Relaxed structures: InGa2N2As

Films of InGa2N2As with (010) faces were cut to different thicknesses. Each has the bulk's composition, and bare surfaces. Indices refer to the conventional cell of the ordered crystal (Imm2). The in-plane lattice was held at the bulk's, and all atoms relaxed.

InGa2N2As (Imm2), relaxed in vdW-DF3-opt2 (Quantum ESPRESSO):
{"group": "Imm2", "cell": {"a": 3.473, "b": 3.638, "c": 15.359}, "sites": [["As", "2a", 0, 0, 0.5963], ["Ga", "2b", 0, 0.5, 0.3274], ["Ga", "2b", 0, 0.5, 0.6958], ["In", "2b", 0, 0.5, 0.9729], ["N", "2a", 0, 0, 0.2647], ["N", "2a", 0, 0, 0.8929]]}

InGa2N2As (Imm2), relaxed in r2SCAN+rVV10 (our DFT code):
{"group": "Imm2", "cell": {"a": 3.479, "b": 3.621, "c": 15.07}, "sites": [["As", "2a", 0, 0, 0.5962], ["Ga", "2b", 0, 0.5, 0.3272], ["Ga", "2b", 0, 0.5, 0.6965], ["In", "2b", 0, 0.5, 0.9727], ["N", "2a", 0, 0, 0.2654], ["N", "2a", 0, 0, 0.8919]]}

InGa2N2As (Imm2), relaxed in HSE06 (our DFT code):
{"group": "Imm2", "cell": {"a": 3.497, "b": 3.624, "c": 15.08}, "sites": [["As", "2a", 0, 0, 0.5956], ["Ga", "2b", 0, 0.5, 0.3274], ["Ga", "2b", 0, 0.5, 0.6965], ["In", "2b", 0, 0.5, 0.9729], ["N", "2a", 0, 0, 0.2653], ["N", "2a", 0, 0, 0.8923]]}

InGa2N2As (Imm2), relaxed in vdW-DF-cx (SIESTA):
{"group": "Imm2", "cell": {"a": 3.48, "b": 3.673, "c": 15.463}, "sites": [["As", "2b", 0, 0.5, 0.5963], ["Ga", "2a", 0, 0, 0.3272], ["Ga", "2a", 0, 0, 0.6967], ["In", "2a", 0, 0, 0.9716], ["N", "2b", 0, 0.5, 0.2655], ["N", "2b", 0, 0.5, 0.8927]]}

The (010) surface of InGa2N2As (Imm2), 3.6 Å film, relaxed in r2SCAN (our DFT code):
12
Lattice="3.4899 0 0 0 15.1204 0 0 0 14.8132" pbc="T T F"
As 0 8.804 4.291
In 1.745 7.476 5.602
Ga 0 10.602 5.918
N 1.745 11.233 6.426
N 1.745 5.84 6.843
Ga 0 5.187 7.307
Ga 1.745 12.747 7.506
N 0 13.4 7.97
N 0 3.673 8.387
Ga 1.745 3.041 8.895
In 0 15.036 9.211
As 1.745 1.244 10.522

The (010) surface of InGa2N2As (Imm2), 3.6 Å film, relaxed in PBEsol (our DFT code):
12
Lattice="3.4426 0 0 0 15.2837 0 0 0 14.8132" pbc="T T F"
As 0 8.903 4.291
In 1.721 7.565 5.637
Ga 0 10.696 5.931
N 1.721 11.346 6.445
N 1.721 5.921 6.857
Ga 0 5.24 7.316
Ga 1.721 12.882 7.498
N 0 13.563 7.956
N 0 3.704 8.368
Ga 1.721 3.054 8.883
In 0 15.207 9.176
As 1.721 1.261 10.522

The (010) surface of InGa2N2As (Imm2), 3.6 Å film, relaxed in vdW-DF3-opt2 (Quantum ESPRESSO):
12
Lattice="3.473 0 0 0 15.3519 0 0 0 14.8132" pbc="T T F"
As 0 8.945 4.274
In 1.737 7.593 5.607
Ga 0 10.75 5.912
N 1.737 11.403 6.433
N 1.737 5.941 6.84
Ga 0 5.261 7.309
Ga 1.737 12.937 7.504
N 0 13.617 7.973
N 0 3.728 8.38
Ga 1.737 3.074 8.901
In 0 15.269 9.206
As 1.737 1.269 10.539

The (010) surface of InGa2N2As (Imm2), 3.6 Å film, relaxed in r2SCAN+rVV10 (our DFT code):
12
Lattice="3.4791 0 0 0 15.0727 0 0 0 14.8132" pbc="T T F"
As 0 8.778 4.282
In 1.74 7.459 5.604
Ga 0 10.561 5.919
N 1.74 11.19 6.432
N 1.74 5.827 6.847
Ga 0 5.17 7.307
Ga 1.74 12.707 7.506
N 0 13.364 7.966
N 0 3.653 8.381
Ga 1.74 3.025 8.894
In 0 14.996 9.209
As 1.74 1.242 10.531

The (010) surface of InGa2N2As (Imm2), 3.6 Å film, relaxed in HSE06 (our DFT code):
12
Lattice="3.4963 0 0 0 15.0839 0 0 0 14.8132" pbc="T T F"
As 0 8.773 4.297
In 1.748 7.458 5.593
Ga 0 10.576 5.92
N 1.748 11.21 6.426
N 1.748 5.829 6.835
Ga 0 5.177 7.303
Ga 1.748 12.719 7.51
N 0 13.371 7.978
N 0 3.668 8.388
Ga 1.748 3.034 8.893
In 0 15 9.22
As 1.748 1.231 10.516

The (010) surface of InGa2N2As (Imm2), 5.4 Å film, relaxed in r2SCAN (our DFT code):
18
Lattice="3.4899 0 0 0 15.1204 0 0 0 16.6263" pbc="T T F"
As 0 9.159 5.971
N 0 4.071 6.624
In 1.745 7.419 6.639
N 0 13.188 6.598
Ga 1.745 3.269 6.671
Ga 1.745 12.43 6.809
As 1.745 1.373 8.313
Ga 0 5.073 8.313
N 1.745 6.053 8.313
Ga 0 10.151 8.313
N 1.745 11.15 8.313
In 0 14.55 8.313
Ga 1.745 12.43 9.818
Ga 1.745 3.269 9.956
N 0 4.071 10.002
In 1.745 7.419 9.987
N 0 13.188 10.028
As 0 9.159 10.656

The (010) surface of InGa2N2As (Imm2), 5.4 Å film, relaxed in PBEsol (our DFT code):
18
Lattice="3.4426 0 0 0 15.2837 0 0 0 16.6263" pbc="T T F"
As 0 9.323 5.96
N 0 4.154 6.619
In 1.721 7.445 6.573
N 0 13.317 6.578
Ga 1.721 3.331 6.699
Ga 1.721 12.524 6.806
As 1.721 1.394 8.313
Ga 0 5.163 8.313
N 1.721 6.163 8.313
Ga 0 10.235 8.313
N 1.721 11.239 8.313
In 0 14.634 8.313
Ga 1.721 12.524 9.82
Ga 1.721 3.331 9.928
N 0 4.154 10.007
N 0 13.317 10.048
In 1.721 7.445 10.053
As 0 9.323 10.666

The (010) surface of InGa2N2As (Imm2), 5.4 Å film, relaxed in vdW-DF3-opt2 (Quantum ESPRESSO):
18
Lattice="3.473 0 0 0 15.3519 0 0 0 16.6263" pbc="T T F"
As 0 9.338 5.962
Ga 1.737 3.315 6.642
N 0 4.154 6.609
In 1.737 7.478 6.573
N 0 13.408 6.582
Ga 1.737 12.605 6.794
As 1.737 1.406 8.313
Ga 0 5.161 8.313
N 1.737 6.166 8.313
Ga 0 10.283 8.313
N 1.737 11.311 8.313
In 0 14.76 8.313
Ga 1.737 12.605 9.832
Ga 1.737 3.315 9.984
N 0 4.154 10.017
N 0 13.408 10.044
In 1.737 7.478 10.053
As 0 9.338 10.664

The (010) surface of InGa2N2As (Imm2), 5.4 Å film, relaxed in r2SCAN+rVV10 (our DFT code):
18
Lattice="3.4791 0 0 0 15.0727 0 0 0 16.6263" pbc="T T F"
As 0 9.142 5.97
N 0 4.067 6.621
In 1.74 7.393 6.636
N 0 13.142 6.597
Ga 1.74 3.262 6.67
Ga 1.74 12.38 6.807
As 1.74 1.371 8.313
Ga 0 5.062 8.313
N 1.74 6.039 8.313
Ga 0 10.111 8.313
N 1.74 11.108 8.313
In 0 14.496 8.313
Ga 1.74 12.38 9.82
Ga 1.74 3.262 9.956
N 0 4.067 10.005
In 1.74 7.393 9.991
N 0 13.142 10.029
As 0 9.142 10.657

The (010) surface of InGa2N2As (Imm2), 5.4 Å film, relaxed in HSE06 (our DFT code):
18
Lattice="3.4963 0 0 0 15.0839 0 0 0 16.6263" pbc="T T F"
As 0 9.13 5.965
N 0 4.051 6.626
N 0 13.156 6.604
Ga 1.748 3.258 6.673
In 1.748 7.409 6.653
Ga 1.748 12.408 6.81
As 1.748 1.361 8.313
Ga 0 5.058 8.313
N 1.748 6.042 8.313
Ga 0 10.14 8.313
N 1.748 11.13 8.313
In 0 14.515 8.313
Ga 1.748 12.408 9.817
Ga 1.748 3.258 9.953
N 0 4.051 10
In 1.748 7.409 9.973
N 0 13.156 10.022
As 0 9.13 10.662

The (010) surface of InGa2N2As (Imm2), 7.3 Å film, relaxed in r2SCAN (our DFT code):
24
Lattice="3.4899 0 0 0 15.1204 0 0 0 18.4395" pbc="T T F"
As 0 8.965 6.192
N 0 13.011 6.388
Ga 1.745 3.603 6.687
Ga 1.745 12.313 6.724
N 0 4.393 6.799
In 1.745 7.371 7.168
In 0 14.697 7.708
As 1.745 1.459 7.861
Ga 0 10.2 8.346
N 1.745 11.231 8.355
Ga 0 5.026 8.651
N 1.745 6.013 8.783
N 0 13.573 9.657
Ga 1.745 12.586 9.788
Ga 1.745 2.64 10.093
N 0 3.671 10.085
As 0 9.019 10.579
In 1.745 7.136 10.732
In 0 14.932 11.271
N 1.745 11.953 11.64
Ga 0 4.752 11.715
Ga 0 11.163 11.752
N 1.745 5.451 12.052
As 1.745 1.405 12.248

The (010) surface of InGa2N2As (Imm2), 7.3 Å film, relaxed in PBEsol (our DFT code):
24
Lattice="3.4426 0 0 0 15.2837 0 0 0 18.4395" pbc="T T F"
As 0 9.39 6.298
N 0 12.992 6.494
Ga 1.721 3.587 6.57
N 0 4.392 6.652
Ga 1.721 12.237 6.845
In 1.721 7.671 7.193
As 1.721 1.383 7.69
In 0 14.71 7.731
Ga 0 5.134 8.467
Ga 0 10.337 8.61
N 1.721 11.367 8.614
N 1.721 6.145 8.652
Ga 1.721 2.695 9.83
N 0 3.726 9.826
N 0 13.787 9.788
Ga 1.721 12.776 9.973
In 1.721 7.068 10.708
As 0 9.024 10.749
In 0 0.029 11.247
Ga 0 4.595 11.594
N 1.721 12.034 11.787
N 1.721 5.35 11.946
Ga 0 11.229 11.869
As 1.721 1.748 12.142

The (010) surface of InGa2N2As (Imm2), 7.3 Å film, relaxed in vdW-DF3-opt2 (Quantum ESPRESSO):
24
Lattice="3.473 0 0 0 15.3519 0 0 0 18.4395" pbc="T T F"
As 0 9.112 6.203
N 0 13.211 6.367
Ga 1.737 3.672 6.63
Ga 1.737 12.474 6.718
N 0 4.496 6.783
In 1.737 7.471 7.164
In 0 14.915 7.681
As 1.737 1.492 7.809
Ga 0 10.33 8.376
N 1.737 11.389 8.367
Ga 0 5.106 8.658
N 1.737 6.119 8.803
N 0 13.795 9.637
Ga 1.737 12.782 9.782
Ga 1.737 2.654 10.063
N 0 3.713 10.073
As 0 9.168 10.63
In 1.737 7.239 10.759
In 0 15.147 11.276
Ga 0 4.798 11.721
N 1.737 12.172 11.657
Ga 0 11.348 11.81
N 1.737 5.535 12.072
As 1.737 1.436 12.236

The (010) surface of InGa2N2As (Imm2), 7.3 Å film, relaxed in r2SCAN+rVV10 (our DFT code):
24
Lattice="3.4791 0 0 0 15.0727 0 0 0 18.4395" pbc="T T F"
As 0 8.945 6.201
N 0 12.954 6.386
Ga 1.74 3.61 6.684
Ga 1.74 12.251 6.724
N 0 4.406 6.8
In 1.74 7.344 7.174
In 0 14.644 7.696
As 1.74 1.459 7.845
Ga 0 10.158 8.36
N 1.74 11.187 8.364
Ga 0 5.015 8.661
N 1.74 5.999 8.797
N 0 13.536 9.643
Ga 1.74 12.551 9.779
Ga 1.74 2.622 10.079
N 0 3.65 10.076
As 0 8.996 10.594
In 1.74 7.108 10.744
In 0 14.881 11.265
N 1.74 11.942 11.64
Ga 0 4.715 11.716
Ga 0 11.147 11.756
N 1.74 5.417 12.053
As 1.74 1.408 12.239

The (010) surface of InGa2N2As (Imm2), 7.3 Å film, relaxed in HSE06 (our DFT code):
24
Lattice="3.4963 0 0 0 15.0839 0 0 0 18.4395" pbc="T T F"
As 0 8.945 6.166
N 0 13.007 6.401
Ga 1.748 3.551 6.708
Ga 1.748 12.311 6.728
N 0 4.332 6.799
In 1.748 7.38 7.18
In 0 14.669 7.74
As 1.748 1.433 7.907
Ga 0 10.193 8.325
N 1.748 11.22 8.346
Ga 0 5.008 8.633
N 1.748 5.996 8.757
N 0 13.538 9.683
Ga 1.748 12.55 9.806
Ga 1.748 2.651 10.115
N 0 3.678 10.094
As 0 8.975 10.532
In 1.748 7.127 10.7
In 0 14.922 11.26
N 1.748 11.874 11.64
Ga 0 4.769 11.712
Ga 0 11.093 11.732
N 1.748 5.466 12.038
As 1.748 1.403 12.273

The (010) surface of InGa2N2As (Imm2), 7.3 Å film, relaxed in vdW-DF-cx (SIESTA):
24
Lattice="3.4781 0 0 0 15.471 0 0 0 18.4395" pbc="T T F"
As 0 9.193 6.182
N 0 13.289 6.3
Ga 1.739 3.751 6.617
N 0 4.618 6.749
Ga 1.739 12.534 6.717
In 1.739 7.503 7.151
In 0 14.999 7.634
As 1.739 1.508 7.759
Ga 0 10.391 8.395
N 1.739 11.459 8.385
Ga 0 5.146 8.667
N 1.739 6.17 8.831
N 0 13.905 9.609
Ga 1.739 12.882 9.772
Ga 1.739 2.655 10.044
N 0 3.724 10.054
As 0 9.243 10.681
In 1.739 7.264 10.806
In 0 15.238 11.289
Ga 0 4.799 11.723
N 1.739 12.354 11.69
Ga 0 11.487 11.823
N 1.739 5.554 12.139
As 1.739 1.457 12.257
